Relaxed structures from a DFT study of In on Ga's site in Ga2O3 (R-3c); neutral

They can include metastable forms, forms that only their symmetry keeps from distorting, and reference structures, such as a clean host or a free molecule. Many lattices were held, and may come from another functional.

A supercell with the defect (31 Ga, 1 In and 48 O atoms), relaxed in r2SCAN:
80
Lattice="-4.9964 -8.6539 0 -9.9927 0 0 -4.9964 -2.8846 -8.9768" pbc="T T T"
Ga -14.989 -8.654 -8.679
Ga -10.001 -8.611 -8.706
Ga -7.527 -4.356 -8.706
Ga -12.449 -4.34 -8.706
O -8.927 -9.964 -7.894
O -9.228 -7.062 -7.859
O -11.496 -5.785 -7.861
O -6.507 -5.762 -7.85
O -14.157 -4.594 -7.893
O -9.253 -4.458 -7.86
O -6.894 -2.748 -7.893
O -14.038 -10.086 -7.844
O -16.704 -8.761 -7.843
O -11.727 -8.79 -7.849
O -14.226 -7.113 -7.843
O -11.743 -2.753 -7.849
In -4.997 -2.885 -7.112
Ga -12.484 -7.216 -7.029
Ga -7.495 -7.204 -7.029
Ga -10 -2.889 -7.029
Ga -17.452 -10.066 -6.427
Ga -12.536 -10.082 -6.427
Ga -14.98 -5.817 -6.427
Ga -9.993 -5.77 -6.437
O -15.732 -10.227 -5.598
O -10.807 -10.201 -5.557
O -13.258 -8.515 -5.598
O -8.256 -8.518 -5.602
O -15.978 -7.225 -5.597
O -10.976 -7.21 -5.609
O -13.239 -5.904 -5.603
O -8.253 -5.903 -5.611
O -5.75 -4.263 -5.558
O -10.75 -4.2 -5.611
O -8.483 -2.892 -5.601
O -13.422 -2.85 -5.557
Ga -14.989 -8.655 -4.77
Ga -10 -8.648 -4.777
Ga -12.482 -4.326 -4.778
Ga -7.497 -4.337 -4.777
Ga -12.49 -7.206 -4.19
Ga -7.499 -7.214 -4.191
Ga -9.988 -2.888 -4.19
Ga -4.996 -2.884 -4.185
O -6.51 -8.653 -3.362
O -14.23 -7.341 -3.361
O -9.241 -7.336 -3.371
O -11.727 -5.633 -3.371
O -9.009 -4.336 -3.372
O -4.006 -4.32 -3.366
O -6.733 -3.023 -3.365
O -9.237 -1.31 -3.36
O -4.249 -1.308 -3.365
O -11.52 -8.644 -3.346
O -6.741 -5.653 -3.345
O -11.717 -3.008 -3.345
Ga -9.993 -5.77 -2.539
Ga -4.986 -5.768 -2.548
Ga -7.499 -1.452 -2.548
Ga -2.504 -1.434 -2.548
Ga -10.005 -8.651 -1.957
Ga -12.481 -4.319 -1.957
Ga -7.492 -4.341 -1.957
Ga -14.989 -8.655 -1.947
O -8.27 -8.789 -1.152
O -13.467 -5.753 -1.152
O -8.242 -2.772 -1.153
O -13.255 -8.786 -1.103
O -10.754 -7.08 -1.123
O -5.752 -7.091 -1.103
O -8.48 -5.775 -1.122
O -10.744 -4.459 -1.123
O -5.749 -4.457 -1.126
O -3.26 -2.755 -1.126
O -10.971 -1.437 -1.102
O -5.979 -1.447 -1.125
Ga -12.489 -7.19 -0.306
Ga -7.515 -7.222 -0.306
Ga -9.974 -2.898 -0.305
Ga -4.996 -2.886 -0.296

A supercell with the defect (63 Ga, 1 In and 96 O atoms), relaxed in r2SCAN:
160
Lattice="9.9927 -5.7693 -4.4884 0 11.5386 -4.4884 9.9927 5.7693 4.4884" pbc="T T T"
In 9.992 5.769 -7.11
Ga 10 2.841 -6.428
Ga 7.452 7.227 -6.429
Ga 12.525 7.24 -6.428
O 9.236 -1.565 -5.613
O 9.003 1.427 -5.607
O 11.743 2.754 -5.607
O 9.238 4.395 -5.554
O 6.506 5.761 -5.607
O 11.56 5.803 -5.554
O 9.179 7.11 -5.554
O 14.247 7.083 -5.606
O 6.727 8.797 -5.607
O 11.728 8.793 -5.607
O 16.722 8.781 -5.613
O 4.019 10.091 -5.613
Ga 10.001 0.008 -4.78
Ga 7.489 4.315 -4.77
Ga 12.504 4.329 -4.77
Ga 4.999 8.643 -4.78
Ga 9.984 8.664 -4.77
Ga 14.978 8.657 -4.78
Ga 9.981 -2.839 -4.219
Ga 7.491 1.437 -4.188
Ga 12.493 1.446 -4.196
Ga 4.998 5.765 -4.196
Ga 9.993 5.769 -4.177
Ga 14.995 5.769 -4.188
Ga 2.543 10.083 -4.219
Ga 7.492 10.102 -4.188
Ga 12.486 10.097 -4.196
Ga 17.453 10.064 -4.219
O 11.06 -4.194 -3.407
O 8.254 -3.017 -3.361
O 5.755 -1.307 -3.365
O 10.752 -1.29 -3.37
O 8.477 -0.001 -3.364
O 13.474 0.003 -3.371
O 5.75 1.312 -3.365
O 10.751 1.322 -3.369
O 13.251 3.016 -3.366
O 5.979 4.324 -3.366
O 10.982 4.331 -3.354
O 15.974 4.324 -3.365
O 3.259 5.637 -3.371
O 8.253 5.632 -3.354
O 18.24 5.637 -3.365
O 5.763 7.336 -3.369
O 10.744 7.345 -3.354
O 15.747 7.342 -3.364
O 3.499 8.641 -3.37
O 13.465 8.649 -3.369
O 18.471 8.657 -3.361
O 0.83 9.826 -3.406
O 5.754 9.967 -3.364
O 10.748 9.968 -3.366
O 15.726 9.957 -3.37
O 3.253 11.668 -3.361
O 8.254 11.672 -3.365
O 13.245 11.667 -3.371
O 18.087 11.676 -3.407
O 5.983 12.978 -3.365
O 8.243 3.002 -3.348
O 13.264 5.638 -3.348
O 8.471 8.668 -3.348
Ga 7.496 -1.44 -2.538
Ga 12.491 -1.437 -2.544
Ga 4.995 2.886 -2.541
Ga 9.991 2.889 -2.539
Ga 14.989 2.883 -2.541
Ga 2.503 7.209 -2.544
Ga 7.499 7.21 -2.539
Ga 12.488 7.208 -2.539
Ga 17.484 7.212 -2.538
Ga 4.997 11.536 -2.538
Ga 9.994 11.539 -2.541
Ga 14.984 11.536 -2.544
Ga 4.997 0 -1.952
Ga 14.978 0.001 -1.962
Ga 2.504 4.336 -1.962
Ga 17.486 4.328 -1.952
Ga 7.494 12.98 -1.952
Ga 12.495 12.971 -1.962
Ga 9.991 0.005 -1.947
Ga 7.495 4.326 -1.943
Ga 12.491 4.328 -1.943
Ga 14.985 8.65 -1.947
Ga 5.001 8.652 -1.947
Ga 9.991 8.654 -1.943
O 16.711 -0.134 -1.152
O 1.521 2.902 -1.152
O 11.745 14.54 -1.152
O 9.007 -1.435 -1.119
O 14.001 -1.439 -1.122
O 1.735 -0.127 -1.107
O 6.735 -0.127 -1.121
O 11.732 -0.126 -1.127
O 4.242 1.573 -1.123
O 9.234 1.574 -1.119
O 14.227 1.574 -1.132
O 19.227 1.567 -1.108
O 6.512 2.883 -1.119
O 11.506 2.887 -1.122
O 16.502 2.888 -1.123
O 4.242 4.2 -1.132
O 9.234 4.197 -1.117
O 14.232 4.198 -1.119
O 1.745 5.902 -1.122
O 6.739 5.9 -1.122
O 11.733 5.899 -1.117
O 16.727 5.896 -1.121
O 4.017 7.211 -1.127
O 9.01 7.212 -1.117
O 14.004 7.21 -1.119
O 6.738 8.523 -1.119
O 11.732 8.521 -1.122
O 16.724 8.518 -1.119
O 4.246 10.225 -1.119
O 9.233 10.226 -1.119
O 14.228 10.223 -1.127
O 6.515 11.539 -1.121
O 11.508 11.534 -1.132
O 9.233 12.848 -1.123
O 14.231 12.845 -1.122
O 9.014 15.868 -1.107
Ga 7.496 1.441 -0.295
Ga 12.489 1.444 -0.303
Ga 17.461 1.437 -0.308
Ga 2.506 1.467 -0.307
Ga 4.998 5.77 -0.303
Ga 9.992 5.769 -0.296
Ga 14.989 5.771 -0.295
Ga 7.492 10.095 -0.295
Ga 12.49 10.094 -0.303
Ga 10.01 14.404 -0.307
Ga 5.013 2.889 0.293
Ga 9.991 2.883 0.295
Ga 14.977 2.897 0.293
Ga 7.494 7.214 0.295
Ga 12.493 7.211 0.295
Ga 9.988 11.522 0.293
O 10.972 1.438 1.113
O 15.934 1.465 1.13
O 3.294 2.775 1.13
O 8.252 2.76 1.127
O 13.242 2.756 1.11
O 5.758 4.462 1.11
O 10.745 4.457 1.123
O 8.48 5.773 1.123
O 13.469 5.767 1.127
O 5.753 7.087 1.114
O 10.752 7.077 1.123
O 8.257 8.782 1.127
O 13.254 8.783 1.113
O 10.978 10.09 1.11
O 10.749 13.067 1.13
Ga 7.492 4.336 1.941
Ga 12.484 4.32 1.941
Ga 10.001 8.651 1.941
Ga 9.992 5.769 2.535

A supercell with the defect (31 Ga, 1 In and 48 O atoms), relaxed in HSE06:
80
Lattice="-4.9859 -8.6358 0 -9.9717 0 0 -4.9859 -2.8786 -8.9693" pbc="T T T"
Ga -14.958 -8.635 -8.667
Ga -9.982 -8.593 -8.696
Ga -12.423 -4.33 -8.696
Ga -7.511 -4.347 -8.696
O -8.912 -9.946 -7.892
O -9.209 -7.049 -7.854
O -11.474 -5.772 -7.855
O -14.128 -4.58 -7.891
O -9.233 -4.446 -7.854
O -6.876 -2.743 -7.891
O -14.011 -10.065 -7.838
O -11.702 -8.768 -7.843
O -16.669 -8.739 -7.837
O -14.194 -7.1 -7.837
O -6.497 -5.749 -7.844
O -11.717 -2.749 -7.843
In -4.987 -2.879 -7.103
Ga -12.458 -7.2 -7.029
Ga -7.48 -7.188 -7.029
Ga -9.979 -2.883 -7.029
Ga -12.511 -10.06 -6.419
Ga -17.415 -10.044 -6.42
Ga -14.949 -5.805 -6.419
Ga -9.972 -5.757 -6.428
O -15.702 -10.203 -5.594
O -10.784 -10.177 -5.557
O -13.232 -8.5 -5.594
O -8.24 -8.503 -5.599
O -15.942 -7.209 -5.593
O -10.951 -7.195 -5.606
O -13.214 -5.889 -5.599
O -8.237 -5.888 -5.607
O -5.74 -4.254 -5.557
O -10.729 -4.193 -5.607
O -8.463 -2.885 -5.598
O -13.393 -2.845 -5.556
Ga -14.958 -8.636 -4.771
Ga -9.979 -8.629 -4.779
Ga -12.456 -4.317 -4.779
Ga -7.482 -4.327 -4.779
Ga -12.464 -7.191 -4.184
Ga -7.484 -7.198 -4.184
Ga -9.968 -2.881 -4.184
Ga -4.986 -2.878 -4.176
O -6.5 -8.634 -3.36
O -14.199 -7.323 -3.359
O -9.222 -7.319 -3.37
O -11.702 -5.623 -3.37
O -8.993 -4.326 -3.371
O -4.001 -4.311 -3.365
O -6.718 -3.014 -3.364
O -9.217 -1.309 -3.359
O -4.239 -1.307 -3.364
O -11.498 -8.626 -3.344
O -6.725 -5.642 -3.344
O -11.693 -2.999 -3.343
Ga -4.975 -5.756 -2.551
Ga -7.484 -1.45 -2.551
Ga -2.5 -1.43 -2.551
Ga -9.972 -5.757 -2.542
Ga -9.986 -8.632 -1.952
Ga -12.454 -4.308 -1.952
Ga -7.476 -4.333 -1.952
Ga -14.958 -8.636 -1.942
O -8.256 -8.768 -1.154
O -13.436 -5.739 -1.153
O -8.225 -2.769 -1.155
O -13.229 -8.765 -1.105
O -10.735 -7.066 -1.123
O -5.742 -7.077 -1.105
O -8.46 -5.764 -1.122
O -10.722 -4.446 -1.123
O -5.739 -4.446 -1.125
O -3.255 -2.75 -1.125
O -10.947 -1.434 -1.104
O -5.966 -1.444 -1.124
Ga -12.466 -7.175 -0.311
Ga -7.499 -7.208 -0.311
Ga -9.952 -2.89 -0.311
Ga -4.987 -2.879 -0.3

A supercell with the defect (31 Ga, 1 In and 48 O atoms), relaxed in PBEsol:
80
Lattice="-5.0039 -8.667 0 -10.0078 0 0 -5.0039 -2.889 -8.9679" pbc="T T T"
Ga -15.012 -8.667 -8.662
Ga -10.018 -8.624 -8.69
Ga -7.538 -4.363 -8.691
Ga -12.468 -4.345 -8.69
O -8.939 -9.979 -7.887
O -9.244 -7.07 -7.852
O -11.512 -5.793 -7.854
O -14.179 -4.602 -7.886
O -9.268 -4.466 -7.852
O -6.907 -2.749 -7.886
O -14.057 -10.101 -7.838
O -16.731 -8.775 -7.837
O -11.747 -8.804 -7.842
O -14.249 -7.121 -7.836
O -6.515 -5.771 -7.844
O -11.762 -2.754 -7.843
In -5.005 -2.889 -7.111
Ga -12.504 -7.226 -7.032
Ga -7.507 -7.215 -7.032
Ga -10.015 -2.893 -7.032
Ga -17.479 -10.081 -6.413
Ga -12.555 -10.097 -6.413
Ga -15.003 -5.825 -6.413
Ga -10.008 -5.778 -6.423
O -15.755 -10.245 -5.594
O -10.821 -10.219 -5.554
O -13.277 -8.527 -5.594
O -8.268 -8.529 -5.598
O -16.004 -7.235 -5.592
O -10.995 -7.221 -5.605
O -13.258 -5.915 -5.598
O -8.264 -5.914 -5.607
O -5.759 -4.266 -5.555
O -10.766 -4.205 -5.607
O -13.445 -2.854 -5.553
O -8.499 -2.896 -5.596
Ga -15.012 -8.668 -4.774
Ga -10.015 -8.66 -4.782
Ga -12.502 -4.332 -4.783
Ga -7.509 -4.343 -4.782
Ga -12.51 -7.217 -4.179
Ga -7.511 -7.224 -4.179
Ga -10.004 -2.892 -4.179
Ga -5.004 -2.888 -4.174
O -6.519 -8.666 -3.36
O -14.253 -7.353 -3.358
O -9.257 -7.348 -3.369
O -11.747 -5.639 -3.369
O -9.021 -4.342 -3.371
O -4.011 -4.327 -3.365
O -6.745 -3.028 -3.363
O -9.253 -1.31 -3.358
O -4.257 -1.307 -3.363
O -11.536 -8.657 -3.344
O -6.752 -5.659 -3.343
O -11.737 -3.013 -3.343
Ga -4.994 -5.776 -2.555
Ga -7.511 -1.454 -2.555
Ga -2.509 -1.436 -2.555
Ga -10.009 -5.778 -2.546
Ga -15.012 -8.667 -1.937
Ga -10.021 -8.663 -1.948
Ga -12.5 -4.325 -1.948
Ga -7.504 -4.347 -1.948
O -8.281 -8.804 -1.153
O -13.49 -5.76 -1.152
O -8.254 -2.775 -1.154
O -13.273 -8.8 -1.104
O -10.771 -7.089 -1.124
O -5.761 -7.1 -1.104
O -8.495 -5.783 -1.122
O -10.759 -4.467 -1.124
O -5.757 -4.466 -1.127
O -3.265 -2.758 -1.127
O -10.99 -1.439 -1.103
O -5.991 -1.449 -1.125
Ga -12.509 -7.201 -0.315
Ga -7.527 -7.233 -0.315
Ga -9.99 -2.902 -0.315
Ga -5.005 -2.89 -0.305
